Relaxed structures: Pb3SnCd2Te6

The Sn and Pb atoms of Pb3SnCd2Te6 were arranged in different patterns on the sites that they share. All patterns used one cell of 24 atoms with 8 of these sites, and the atoms and the lattice relaxed.

Pb3SnCd2Te6 (P3m1), relaxed in HSE06 (VASP):
{"group": "P3m1", "cell": {"a": 4.492, "c": 21.856}, "sites": [["Cd", "1b", "1/3", "2/3", 0.4144], ["Cd", "1b", "1/3", "2/3", 0.9189], ["Pb", "1a", 0, 0, 0.5794], ["Pb", "1c", "2/3", "1/3", 0.2501], ["Pb", "1c", "2/3", "1/3", 0.7546], ["Sn", "1a", 0, 0, 0.0795], ["Te", "1a", 0, 0, 0.3404], ["Te", "1a", 0, 0, 0.8453], ["Te", "1b", "1/3", "2/3", 0.1626], ["Te", "1b", "1/3", "2/3", 0.6679], ["Te", "1c", "2/3", "1/3", 0.4908], ["Te", "1c", "2/3", "1/3", 0.9961]]}

Pb3SnCd2Te6 (P3m1), relaxed in r2SCAN (VASP):
{"group": "P3m1", "cell": {"a": 4.502, "c": 21.962}, "sites": [["Cd", "1c", "2/3", "1/3", 0.0807], ["Cd", "1c", "2/3", "1/3", 0.5851], ["Pb", "1a", 0, 0, 0.245], ["Pb", "1a", 0, 0, 0.7496], ["Pb", "1b", "1/3", "2/3", 0.4205], ["Sn", "1b", "1/3", "2/3", 0.9206], ["Te", "1a", 0, 0, 0.0042], ["Te", "1a", 0, 0, 0.5096], ["Te", "1b", "1/3", "2/3", 0.1548], ["Te", "1b", "1/3", "2/3", 0.6599], ["Te", "1c", "2/3", "1/3", 0.3323], ["Te", "1c", "2/3", "1/3", 0.8377]]}

Pb3SnCd2Te6 (P-3m1), P-3m1 order with 17% unlike pairs, relaxed in PBEsol (VASP):
{"group": "P-3m1", "cell": {"a": 4.448, "c": 43.186}, "sites": [["Cd", "1a", 0, 0, 0], ["Cd", "1b", 0, 0, 0.5], ["Cd", "2c", 0, 0, 0.2477], ["Pb", "2d", "1/3", "2/3", 0.0823], ["Pb", "2d", "1/3", "2/3", 0.3299], ["Pb", "2d", "1/3", "2/3", 0.5823], ["Sn", "2d", "1/3", "2/3", 0.8321], ["Te", "2c", 0, 0, 0.1266], ["Te", "2c", 0, 0, 0.3738], ["Te", "2d", "1/3", "2/3", 0.21], ["Te", "2d", "1/3", "2/3", 0.4627], ["Te", "2d", "1/3", "2/3", 0.7152], ["Te", "2d", "1/3", "2/3", 0.9627]]}

Pb3SnCd2Te6 (P-3m1), P-3m1 order with 17% unlike pairs, relaxed in r2SCAN (VASP):
{"group": "P-3m1", "cell": {"a": 4.501, "c": 43.923}, "sites": [["Cd", "1a", 0, 0, 0], ["Cd", "1b", 0, 0, 0.5], ["Cd", "2c", 0, 0, 0.2477], ["Pb", "2d", "1/3", "2/3", 0.0823], ["Pb", "2d", "1/3", "2/3", 0.33], ["Pb", "2d", "1/3", "2/3", 0.5822], ["Sn", "2d", "1/3", "2/3", 0.8322], ["Te", "2c", 0, 0, 0.1265], ["Te", "2c", 0, 0, 0.3739], ["Te", "2d", "1/3", "2/3", 0.2098], ["Te", "2d", "1/3", "2/3", 0.4625], ["Te", "2d", "1/3", "2/3", 0.7149], ["Te", "2d", "1/3", "2/3", 0.9624]]}

Pb3SnCd2Te6 (P-3m1), P-3m1 order with 0% unlike pairs, relaxed in HSE06 (VASP):
{"group": "P-3m1", "cell": {"a": 4.495, "c": 43.679}, "sites": [["Cd", "2c", 0, 0, 0.1216], ["Cd", "2c", 0, 0, 0.3738], ["Pb", "2d", "1/3", "2/3", 0.2039], ["Pb", "2d", "1/3", "2/3", 0.4562], ["Pb", "2d", "1/3", "2/3", 0.7085], ["Sn", "2d", "1/3", "2/3", 0.9585], ["Te", "1a", 0, 0, 0], ["Te", "1b", 0, 0, 0.5], ["Te", "2c", 0, 0, 0.2477], ["Te", "2d", "1/3", "2/3", 0.0836], ["Te", "2d", "1/3", "2/3", 0.3363], ["Te", "2d", "1/3", "2/3", 0.5886], ["Te", "2d", "1/3", "2/3", 0.841]]}

Pb3SnCd2Te6 (P-3m1), P-3m1 order with 0% unlike pairs, relaxed in PBEsol (VASP):
{"group": "P-3m1", "cell": {"a": 4.448, "c": 43.146}, "sites": [["Cd", "2c", 0, 0, 0.1215], ["Cd", "2c", 0, 0, 0.3738], ["Pb", "2d", "1/3", "2/3", 0.2036], ["Pb", "2d", "1/3", "2/3", 0.456], ["Pb", "2d", "1/3", "2/3", 0.7085], ["Sn", "2d", "1/3", "2/3", 0.9584], ["Te", "1a", 0, 0, 0], ["Te", "1b", 0, 0, 0.5], ["Te", "2c", 0, 0, 0.2475], ["Te", "2d", "1/3", "2/3", 0.0836], ["Te", "2d", "1/3", "2/3", 0.3364], ["Te", "2d", "1/3", "2/3", 0.5889], ["Te", "2d", "1/3", "2/3", 0.8415]]}

Pb3SnCd2Te6 (P-3m1), P-3m1 order with 0% unlike pairs, relaxed in r2SCAN (VASP):
{"group": "P-3m1", "cell": {"a": 4.497, "c": 43.873}, "sites": [["Cd", "2c", 0, 0, 0.1215], ["Cd", "2c", 0, 0, 0.3738], ["Pb", "2d", "1/3", "2/3", 0.2038], ["Pb", "2d", "1/3", "2/3", 0.4561], ["Pb", "2d", "1/3", "2/3", 0.7084], ["Sn", "2d", "1/3", "2/3", 0.9585], ["Te", "1a", 0, 0, 0], ["Te", "1b", 0, 0, 0.5], ["Te", "2c", 0, 0, 0.2478], ["Te", "2d", "1/3", "2/3", 0.0835], ["Te", "2d", "1/3", "2/3", 0.3364], ["Te", "2d", "1/3", "2/3", 0.5886], ["Te", "2d", "1/3", "2/3", 0.8411]]}
